Crystal record: In6Ga6AsP2Sb9 (P1)

This crystal was derived from In2Ga2AsSb3 (Cm; itself made from GaSb by substitution) by replacing 66.7% of the As by P in an ordered pattern.

Method
We optimised the atoms and lattice with plane-wave r2SCAN in our DFT code. We then ran the hybrid HSE06 (VASP) on the result.

Computing times, on virtual CPUs of a shared Intel Xeon (Granite Rapids) server
Method | k-points | One run
r2SCAN (our DFT code) | 3×2×2 | 3.1 min on 6 CPUs
r2SCAN (VASP) | 3×2×2 | not given
HSE06 (VASP) | 2×1×1 | not given
One run is the wall time to compute the 24-atom cell from scratch, at fixed geometry with those k-points, plus any analysis of its bands, orbitals and charges, which differs between methods.

The formation energy's elemental references include orthorhombic P.

Properties
Method | Band gap (eV) | Formation energy (eV/atom) | Volume per atom (Å³)
r2SCAN | 0.02 | −0.251 | 29.74
HSE06 | 0.43 | n/a | n/a

The r2SCAN gap is so narrow that the bands may be crossed or inverted. PBEsol in our DFT code disagrees on the formation energy, giving −0.113 eV/atom.

Stability
At 0 K, the machine-learned potential PET-MAD-S 1.6+D3(BJ) finds no imaginary vibration in a supercell of 48 atoms.

Structure
The crystal is triclinic (P1). Its primitive cell in POSCAR format:
In6Ga6AsP2Sb9
1.0
4.3806 -1.2978 -7.481
-6.5724 -7.2586 0.003
-6.5723 7.2594 -0.0007
Ga P As In Sb
6 2 1 6 9
Direct
0.016 0.6796 0.6657
0.0076 0.0073 0.9972
0.0153 0.3443 0.3318
0.7556 0.6694 0.1672
0.7553 0.0052 0.4986
0.756 0.3379 0.8329
0.3006 0.8232 0.7087
0.2993 0.4914 0.3766
0.3015 0.1573 0.0438
0.486 0.3356 0.3303
0.4814 0.6646 0.6556
0.4859 0.9942 0.9887
0.2474 0.9858 0.5124
0.2468 0.3233 0.8415
0.2473 0.6526 0.1788
0.8261 0.5083 0.3764
0.8221 0.8412 0.7057
0.8241 0.1754 0.0412
0.0544 0.5062 0.8649
0.0539 0.8366 0.1993
0.0546 0.1711 0.5305
0.5705 0.1631 0.5516
0.5716 0.4979 0.8832
0.5708 0.8285 0.2174